Relaxed structures: In4NP3

In In4NP3, every P atom was replaced by As or Sb. Each began in the structure of In4NP3, and the atoms and the lattice relaxed within its symmetry.

In4NP3 (Pmm2), relaxed in r2SCAN (VASP):
{"group": "Pmm2", "cell": {"a": 4.011, "b": 8.088, "c": 5.625}, "sites": [["In", "1a", 0, 0, 0.9436], ["In", "1b", 0, 0.5, 0.0217], ["In", "2h", 0.5, 0.2221, 0.5211], ["N", "1c", 0.5, 0, 0.747], ["P", "1d", 0.5, 0.5, 0.7489], ["P", "2g", 0, 0.2326, 0.2483]]}

In4NP3 (Pmm2), relaxed in PBEsol (VASP):
{"group": "Pmm2", "cell": {"a": 3.992, "b": 8.053, "c": 5.605}, "sites": [["In", "1a", 0, 0, 0.9426], ["In", "1b", 0, 0.5, 0.0223], ["In", "2h", 0.5, 0.2219, 0.5214], ["N", "1c", 0.5, 0, 0.7475], ["P", "1d", 0.5, 0.5, 0.7486], ["P", "2g", 0, 0.2322, 0.2482]]}

In4NP3 (Pmm2), relaxed in BEEF-vdW (VASP):
{"group": "Pmm2", "cell": {"a": 4.066, "b": 8.191, "c": 5.713}, "sites": [["In", "1a", 0, 0, 0.9462], ["In", "1b", 0, 0.5, 0.0203], ["In", "2h", 0.5, 0.2225, 0.5204], ["N", "1c", 0.5, 0, 0.7464], ["P", "1d", 0.5, 0.5, 0.7491], ["P", "2g", 0, 0.2334, 0.2487]]}

In4NAs3 (Pmm2), relaxed in r2SCAN (VASP):
{"group": "Pmm2", "cell": {"a": 4.114, "b": 8.327, "c": 5.758}, "sites": [["As", "1d", 0.5, 0.5, 0.7471], ["As", "2g", 0, 0.2295, 0.2477], ["In", "1a", 0, 0, 0.9334], ["In", "1b", 0, 0.5, 0.0256], ["In", "2h", 0.5, 0.2158, 0.526], ["N", "1c", 0.5, 0, 0.7466]]}

In4NAs3 (Pmm2), relaxed in PBEsol (VASP):
{"group": "Pmm2", "cell": {"a": 4.093, "b": 8.298, "c": 5.747}, "sites": [["As", "1d", 0.5, 0.5, 0.7465], ["As", "2g", 0, 0.2287, 0.2473], ["In", "1a", 0, 0, 0.9313], ["In", "1b", 0, 0.5, 0.0271], ["In", "2h", 0.5, 0.2153, 0.5267], ["N", "1c", 0.5, 0, 0.7473]]}

In4NSb3 (Pmm2), relaxed in r2SCAN (VASP):
{"group": "Pmm2", "cell": {"a": 4.337, "b": 8.86, "c": 6.06}, "sites": [["In", "1a", 0, 0, 0.9112], ["In", "1b", 0, 0.5, 0.0346], ["In", "2h", 0.5, 0.2022, 0.5372], ["N", "1c", 0.5, 0, 0.7459], ["Sb", "1d", 0.5, 0.5, 0.7428], ["Sb", "2g", 0, 0.2238, 0.2456]]}

In4NSb3 (Pmm2), relaxed in PBEsol (VASP):
{"group": "Pmm2", "cell": {"a": 4.288, "b": 8.805, "c": 6.053}, "sites": [["In", "1a", 0, 0, 0.9071], ["In", "1b", 0, 0.5, 0.0385], ["In", "2h", 0.5, 0.2022, 0.5382], ["N", "1c", 0.5, 0, 0.7471], ["Sb", "1d", 0.5, 0.5, 0.7424], ["Sb", "2g", 0, 0.2218, 0.2443]]}

In4NSb3 (Pmm2), relaxed in BEEF-vdW (VASP):
{"group": "Pmm2", "cell": {"a": 4.411, "b": 9.024, "c": 6.209}, "sites": [["In", "1a", 0, 0, 0.9127], ["In", "1b", 0, 0.5, 0.0344], ["In", "2h", 0.5, 0.2013, 0.5368], ["N", "1c", 0.5, 0, 0.7447], ["Sb", "1d", 0.5, 0.5, 0.7427], ["Sb", "2g", 0, 0.224, 0.2458]]}

In4NAs3 (Pmm2), held on the lattice of In4NP3, relaxed in r2SCAN (VASP):
{"group": "Pmm2", "cell": {"a": 4.009, "b": 8.094, "c": 5.625}, "sites": [["As", "1d", 0.5, 0.5, 0.7473], ["As", "2g", 0, 0.2269, 0.2469], ["In", "1a", 0, 0, 0.9276], ["In", "1b", 0, 0.5, 0.03], ["In", "2h", 0.5, 0.2177, 0.5262], ["N", "1c", 0.5, 0, 0.7489]]}

In4NAs3 (Pmm2), held on the lattice of In4NP3, relaxed in PBEsol (VASP):
{"group": "Pmm2", "cell": {"a": 3.99, "b": 8.06, "c": 5.603}, "sites": [["As", "1d", 0.5, 0.5, 0.7475], ["As", "2g", 0, 0.2254, 0.2464], ["In", "1a", 0, 0, 0.9242], ["In", "1b", 0, 0.5, 0.0325], ["In", "2h", 0.5, 0.2174, 0.5269], ["N", "1c", 0.5, 0, 0.7493]]}
